Computed properties of Ba3RuO6 (C2/m)

The starting structure is a calculated one from the Alexandria database (agm003570797).

VASP relaxed the cell in r2SCAN, with PBE PAW potentials (O, Ru_pv, Ba_sv_GW), a 520 eV cutoff, Gaussian smearing of 0.1 eV. That geometry also served for GAM (VASP). A copy was also relaxed with PBEsol (VASP) and the machine-learned potential MACE-MPA-0.

Computing times, on virtual CPUs of a shared Intel Xeon server
Method | k-points | One run
r2SCAN (VASP) | 7×7×7 | not given
r2SCAN (GPAW) | 7×7×7 | 16 min on 8 CPUs
PBEsol (VASP) | 7×7×7 | not given
GAM (VASP) | 7×7×7 | not given
HSE06 (VASP) | 4×4×4 | not given
MACE-MPA-0 | n/a | under 1 s on 1 CPU
PBEsol+DMFT (w2dynamics) | 6×6×6 | not given
One run is the wall time to compute the 10-atom cell from scratch, at fixed geometry with those k-points, plus any analysis of its bands, orbitals and charges, which differs between methods. DMFT's k-points and times are for primitive cells, which can have fewer atoms, and one run covers its bands and all the iterations of its loop.

A machine-learned potential finds that this structure, once disturbed, distorts and gains at least 27 meV per atom. r2SCAN tends to overstate a metal's moments. r2SCAN often misses the gap of magnetic compounds like this one. GAM is a nonseparable gradient functional of the Minnesota family, made for molecules, including those with transition metals. The density of states is a broadened average over interpolated bands, and can be 20% or more from the value at the Fermi level itself. The spins were started parallel, and another order may lie lower.

data_Ba3RuO6
_symmetry_space_group_name_H-M 'C2/m'
_symmetry_Int_Tables_number 12
_cell_length_a 10.416
_cell_length_b 6.055
_cell_length_c 6.323
_cell_angle_alpha 90
_cell_angle_beta 123.26
_cell_angle_gamma 90
loop_
_atom_site_label
_atom_site_fract_x
_atom_site_fract_y
_atom_site_fract_z
O1 0.295 0 0.207
O2 0.056 0.2747 0.3476
Ru1 0 0.5 0.5
Ba1 0 0 0
Ba2 0.24 0 0.724

Formation energy (eV/atom): r2SCAN gives −2.310, PBEsol gives −2.173, MACE-MPA-0 gives −2.166
Spin moment per atom (μB): r2SCAN gives 0.20, PBEsol gives 0.20, GAM gives 0.20
Volume per atom (Å³): r2SCAN gives 16.67, PBEsol gives 16.23, MACE-MPA-0 gives 17.38
Density of states at E_F (states/eV per atom): r2SCAN gives 0.50, PBEsol gives 0.56, GAM gives 0.56

It has no band gap in r2SCAN, and the states at the Fermi level are mainly Ru d and O p. Dynamical mean-field theory (PBEsol+DMFT in w2dynamics; U = 4.8 eV and J = 0.62 eV on Ru d; a static U of 8 eV on O p) describes the paramagnet at 600 K. Such results depend on U and J, and some true Mott insulators stay metals. The paramagnet is a bad metal, in which d electrons of Ru scatter too strongly to form quasiparticles, so it has no mass enhancement. It has unscreened d moments of up to 1.5 μB.

At 0 K, MACE-MPA-0 finds almost no stiffness against one strain.